Relaxed structures: GeSi2N4

In GeSi2N4, every Ge atom was replaced by Zr or Hf. Each began in the structure of GeSi2N4, and the atoms and the lattice relaxed within its symmetry.

ZrSi2N4 (R3m), relaxed in PBEsol:
{"group": "R3m", "cell": {"a": 5.724, "c": 15.346}, "sites": [["N", "3a", 0, 0, 0.4034], ["N", "3a", 0, 0, 0.8535], ["N", "9b", 0.0216, 0.5108, 0.3907], ["N", "9b", 0.1688, 0.3375, 0.2018], ["Si", "3a", 0, 0, 0.2214], ["Si", "9b", 0.1688, 0.3376, 0.4578], ["Zr", "3a", 0, 0, 0.6269], ["Zr", "3a", 0, 0, 0.994]]}

ZrSi2N4 (R3m), held on the lattice of GeSi2N4, relaxed in PBEsol:
{"group": "R3m", "cell": {"a": 5.58, "c": 13.741}, "sites": [["N", "3a", 0, 0, 0.3819], ["N", "3a", 0, 0, 0.8595], ["N", "9b", 0.0051, 0.5025, 0.8645], ["N", "9b", 0.0315, 0.5158, 0.3904], ["Si", "3a", 0, 0, 0.2467], ["Si", "9b", 0.1705, 0.3411, 0.4581], ["Zr", "3a", 0, 0, 0.003], ["Zr", "3a", 0, 0, 0.6199]]}
